Tetragonal SiCO4 from first principles

This crystal was modelled from PbCO4 (Pnc2; itself made from PbO2 by substitution) by replacing Pb by Sn, then replacing Sn by Si.

Method
We optimised the atoms and lattice with plane-wave PBE in VASP, keeping the symmetry. We then ran r2SCAN+rVV10 (VASP) on the result. For comparison we relaxed it with the machine-learned potential MACE-MPA-0.

Computing times, on virtual CPUs of a shared server
Method | k-points | One run
PBE (VASP) | 8×6×6 | 88 s on 1 CPU
r2SCAN+rVV10 (VASP) | 8×6×6 | 2.8 min on 2 CPUs
MACE-MPA-0 | n/a | under 1 s on 1 CPU
One run is the wall time to compute the 12-atom cell from scratch, at fixed geometry with those k-points, plus any analysis of its bands, orbitals and charges, which differs between methods.

A machine-learned potential finds that this structure, once disturbed, distorts and gains at least 439 meV per atom. The formation energy's elemental references include diamond-cubic C. In PBE, the valence edge lies off the points of symmetry and was only roughly located, which at times puts the hole mass 10% or more off.

Properties
Property | Method and value
Band gap (eV) | PBE gives 1.08, r2SCAN+rVV10 gives 1.75
Formation energy (eV/atom) | PBE gives −0.899, MACE-MPA-0 gives −1.148
Volume per atom (Å³) | PBE gives 6.94, MACE-MPA-0 gives 7.02
Harmonic-mean electron mass (m_e) | PBE gives 0.281, r2SCAN+rVV10 gives 0.307
Harmonic-mean hole mass (m_e) | PBE gives 1.73
Highest TO phonon at Γ (cm⁻¹) | PBE gives 1063, MACE-MPA-0 gives 1052

In PBE the gap is indirect; the valence edge is mainly O p; the conduction edge is mainly Si s and O s.

Stability
At 0 K, PBE finds it unstable against strain.

Structure
The crystal is tetragonal (P4/nbm). Its primitive cell in POSCAR format:
SiCO4
1.0
3.8812 0 0
0 4.6311 0
0 0 4.6311
C O Si
2 8 2
Direct
0 0.5 0.25
0 0 0.75
0.2416 0.6652 0.0848
0.2416 0.3348 0.4152
0.7584 0.6652 0.4152
0.7584 0.3348 0.0848
0.7584 0.8348 0.9152
0.7584 0.1652 0.5848
0.2416 0.8348 0.5848
0.2416 0.1652 0.9152
0.5 0 0.25
0.5 0.5 0.75

Si has 8 O at 2.00 Å; C has 4 O at 1.43 Å.